Crystal record: Ag4Au4Al (Cm)

This crystal was built from Ag8Al (I4/mmm) by replacing 50% of the Ag by Au in an ordered pattern.

How was it computed?
Structure relaxed by r2SCAN in our DFT code. Relaxed separately: PBEsol (our DFT code) and the machine-learned potential PET-OMAD-S.

Computing times, on virtual CPUs of a shared AMD EPYC server
Method | k-points | One run
r2SCAN (our DFT code) | 8×8×8 | 2.9 min on 2 CPUs
PBEsol (our DFT code) | 8×8×8 | 3 min on 1 CPU
r2SCAN+SOC (our DFT code) | 8×8×8 | 2.5 min on 6 CPUs
HSE06 (our DFT code) | 8×8×8 | 2.1 min on 16 CPUs
PET-OMAD-S | n/a | under 1 s on 1 CPU
One run is the wall time to compute the 9-atom cell from scratch, at fixed geometry with those k-points, plus any analysis of its bands, orbitals and charges, which differs between methods.

r2SCAN: This metal's shear constants change too much with the k-mesh or smearing to give. The density of states is a broadened average over interpolated bands, and can be 20% or more from the value at the Fermi level itself.

Where are the atoms?
data_Ag4Au4Al
_symmetry_space_group_name_H-M 'Cm'
_symmetry_Int_Tables_number 8
_cell_length_a 12.145
_cell_length_b 4.146
_cell_length_c 8.616
_cell_angle_alpha 90
_cell_angle_beta 134.8
_cell_angle_gamma 90
loop_
_atom_site_label
_atom_site_fract_x
_atom_site_fract_y
_atom_site_fract_z
Al1 0.9933 0 0.9877
Au1 0.3394 0 0.6782
Ag1 0.6681 0 0.3353
Au2 0.3454 0 0.0058
Ag2 0.6693 0 0.002
Ag3 0.0014 0 0.3346
Au3 0.0027 0 0.6761
Au4 0.3185 0 0.3177
Ag4 0.6619 0 0.6626

What is known of its stability?
At 0 K, PBEsol finds no imaginary vibration at the zone centre. Its r2SCAN energy of mixing from Ag8Al and Au8Al in the I4/mmm structure is −60 meV/atom.

What does the calculation predict?
Formation energy (eV/atom): r2SCAN gives −0.114, PBEsol gives −0.128, PET-OMAD-S gives −0.117
Volume per atom (Å³): r2SCAN gives 17.10, PBEsol gives 16.59, PET-OMAD-S gives 16.55
Bulk modulus (GPa): r2SCAN gives 125, PBEsol gives 142, PET-OMAD-S gives 132
Density of states within 0.4 eV of E_F (states/eV per atom): r2SCAN gives 0.28, PBEsol gives 0.30

It has no band gap in r2SCAN. It has none in HSE06 either. VdW-DF2 in the program VASP has no result, as its relaxation didn't settle in 14 steps.